Computed properties of Hf2VTe6 (C2/m)

Hf2VTe6 was derived from Hf2TiTe6 (C2/m) by replacing Ti by V.

Method
We optimised the atoms and lattice with plane-wave rev-vdW-DF2 in VASP, keeping the symmetry. We then ran r2SCAN+D3(BJ) (GPAW) and MGGAC (VASP) on the result.

Computing times, on virtual CPUs of a shared AMD EPYC server
Method | k-points | One run
rev-vdW-DF2 (VASP) | 9×4×9 | not given
r2SCAN+D3(BJ) (GPAW) | 9×4×9 | 52 min on 8 CPUs
MGGAC (VASP) | 9×4×9 | not given
HSE06+D3(BJ) (VASP) | 5×3×5 | not given
HSEsol (VASP) | 5×3×5 | not given
One run is the wall time to compute the 9-atom cell from scratch, at fixed geometry with those k-points, plus any analysis of its bands, orbitals and charges, which differs between methods.

MGGAC is a meta-GGA whose exchange comes from a model hole and depends on the kinetic energy density alone. The density of states is a broadened average over interpolated bands, and can be 20% or more from the value at the Fermi level itself. The spins were started parallel, and another order may lie lower.

Structure
{"space_group": "C2/m (No. 12)", "abc_angstrom": [17.662, 3.817, 8.256], "angles": [90, 109.09, 90], "sites": [["V", "2a", 0, 0, 0], ["Te", "4i", 0.1647, 0, 0.0701], ["Te", "4i", 0.1631, 0, 0.5862], ["Te", "4i", 0.4945, 0, 0.2382], ["Hf", "4i", 0.6635, 0, 0.3259]]}

Properties
Formation energy (eV/atom): rev-vdW-DF2 gives −0.609
Spin moment per atom (μB): rev-vdW-DF2 gives 0.17, r2SCAN+D3(BJ) gives 0.18, MGGAC gives 0.18
Volume per atom (Å³): rev-vdW-DF2 gives 29.22
Density of states at E_F (states/eV per atom): rev-vdW-DF2 gives 0.58, r2SCAN+D3(BJ) gives 0.33, MGGAC gives 0.25

It has no band gap in rev-vdW-DF2, and the states at the Fermi level are mainly V d and Te p.